Crystal record: Ba4Zn2BiAsSb2 (Pm)

This crystal was built from Ba2HgAsSb (P21/m) by replacing 50% of the As by Bi in an ordered pattern, then replacing Hg by Zn.

The geometry is from r2SCAN (our DFT code, 500 eV cutoff) under symmetry constraints. Single-point runs followed with r2SCAN+rVV10+SOC (our DFT code). Values from the hybrid HSE06 (our DFT code) and PBEsol (our DFT code) follow a separate relaxation.

Computing times, on virtual CPUs of a shared AMD EPYC server
Method | k-points | One run
r2SCAN (our DFT code) | 4×6×4 | 2.7 min on 1 CPU
PBEsol (our DFT code) | 4×6×4 | 1.7 min on 1 CPU
MS0 (VASP) | 4×6×4 | not given
r2SCAN+rVV10+SOC (our DFT code) | 4×6×4 | 3.6 min on 6 CPUs
HSE06 (our DFT code) | 4×6×4 | 3.4 min on 6 CPUs
One run is the wall time to compute the 10-atom cell from scratch, at fixed geometry with those k-points, plus any analysis of its bands, orbitals and charges, which differs between methods.

Band gap (eV): r2SCAN gives 0.48, HSE06 gives 0.70, PBEsol gives 0.19, r2SCAN+rVV10+SOC gives 0.26
Formation energy (eV/atom): r2SCAN gives −0.989, HSE06 gives −0.954, PBEsol gives −0.819
Volume per atom (Å³): r2SCAN gives 35.15, HSE06 gives 35.13, PBEsol gives 33.45
Harmonic-mean electron mass (m_e): r2SCAN gives 0.434, HSE06 gives 0.447
Highest TO phonon at Γ (cm⁻¹): r2SCAN gives 185, PBEsol gives 187

In r2SCAN the gap is indirect; the valence edge is mainly Sb p and Bi p.

At 0 K, r2SCAN finds no imaginary vibration at the zone centre.

The crystal is monoclinic (Pm). Its primitive cell in extended XYZ format, in Å:
10
Lattice="8.5351 0 0.3611 0 4.8498 0 -2.7543 0 8.3742" pbc="T T T"
Bi 4.592 3.637 6.34
As 0.69 1.212 2.177
Sb 4.595 3.637 1.933
Sb 0.64 1.212 6.858
Ba 1.785 3.637 4.159
Ba 6.257 1.212 4.459
Ba -1.344 3.637 8.339
Ba 6.592 1.212 0.356
Zn 1.98 3.637 7.493
Zn 3.118 1.212 1.563